Relaxed structures: BaCaGa4P4

Films of BaCaGa4P4 with (11-20) faces were cut to different thicknesses. Each has the bulk's composition, and bare surfaces. The in-plane lattice was held at the bulk's, and all atoms relaxed.

The (11-20) surface of BaCaGa4P4 (P-3m1), 3.9 Å film, relaxed in PBE:
20
Lattice="17.0384 0 0 0 6.8137 0 0 0 14.9672" pbc="T T F"
Ba 8.519 3.407 6.029
P 15.26 1.217 6.505
P 1.778 5.597 6.505
P 10.349 1.027 6.621
P 6.689 5.787 6.621
Ca 0 3.407 6.671
Ga 2.992 0.631 7.253
Ga 5.426 0.77 7.29
Ga 11.613 6.044 7.29
Ga 14.046 6.183 7.253
Ga 11.613 2.637 7.677
Ga 14.046 2.776 7.714
Ga 2.992 4.038 7.714
Ga 5.426 4.177 7.677
Ca 0 0 8.296
P 6.689 2.38 8.346
P 10.349 4.434 8.346
P 1.778 2.19 8.462
P 15.26 4.624 8.462
Ba 8.519 0 8.938

The (11-20) surface of BaCaGa4P4 (P-3m1), 5.9 Å film, relaxed in PBE:
30
Lattice="17.0384 0 0 0 6.8137 0 0 0 16.9343" pbc="T T F"
Ba 8.519 3.407 6.117
P 10.67 1.218 6.397
P 15.254 1.233 6.448
P 1.784 5.58 6.448
P 6.368 5.595 6.397
Ca 0 3.407 6.555
Ga 2.907 0.709 6.95
Ga 5.335 0.748 6.991
Ga 11.703 6.065 6.991
Ga 14.131 6.105 6.95
Ca 0 0 8.467
Ba 8.519 0 8.467
Ga 11.599 2.153 8.467
Ga 14.225 2.158 8.467
P 1.861 2.322 8.467
P 6.433 2.38 8.467
P 10.606 4.433 8.467
P 15.178 4.492 8.467
Ga 2.814 4.656 8.467
Ga 5.439 4.661 8.467
Ga 5.335 0.748 9.943
Ga 11.703 6.065 9.943
Ga 2.907 0.709 9.984
Ga 14.131 6.105 9.984
Ca 0 3.407 10.379
P 10.67 1.218 10.537
P 15.254 1.233 10.487
P 1.784 5.58 10.487
P 6.368 5.595 10.537
Ba 8.519 3.407 10.817

The (11-20) surface of BaCaGa4P4 (P-3m1), 7.9 Å film, relaxed in PBE:
40
Lattice="17.0384 0 0 0 6.8137 0 0 0 18.9015" pbc="T T F"
Ba 8.519 3.407 6.082
P 10.625 1.219 6.415
P 6.413 5.594 6.415
P 15.286 1.251 6.508
P 1.752 5.563 6.508
Ca 0 3.407 6.658
Ga 2.889 0.666 7.05
Ga 14.15 6.147 7.05
Ga 5.322 0.694 7.054
Ga 11.716 6.12 7.054
Ga 11.634 2.272 8.345
Ga 5.405 4.542 8.345
Ca 0 0 8.406
Ba 8.519 0 8.381
P 6.412 2.316 8.373
Ga 14.137 2.287 8.355
Ga 2.901 4.527 8.355
P 10.627 4.497 8.373
P 1.882 2.272 8.475
P 15.157 4.542 8.475
P 15.157 1.135 10.427
P 1.882 5.679 10.427
Ga 2.901 1.12 10.546
P 10.627 1.091 10.528
Ca 0 3.407 10.495
Ba 8.519 3.407 10.521
P 6.412 5.723 10.528
Ga 14.137 5.694 10.546
Ga 5.405 1.135 10.557
Ga 11.634 5.679 10.557
Ga 11.716 2.713 11.848
Ga 5.322 4.1 11.848
Ga 14.15 2.741 11.852
Ga 2.889 4.073 11.852
Ca 0 0 12.243
P 1.752 2.156 12.393
P 15.286 4.657 12.393
P 6.413 2.187 12.487
P 10.625 4.626 12.487
Ba 8.519 0 12.82
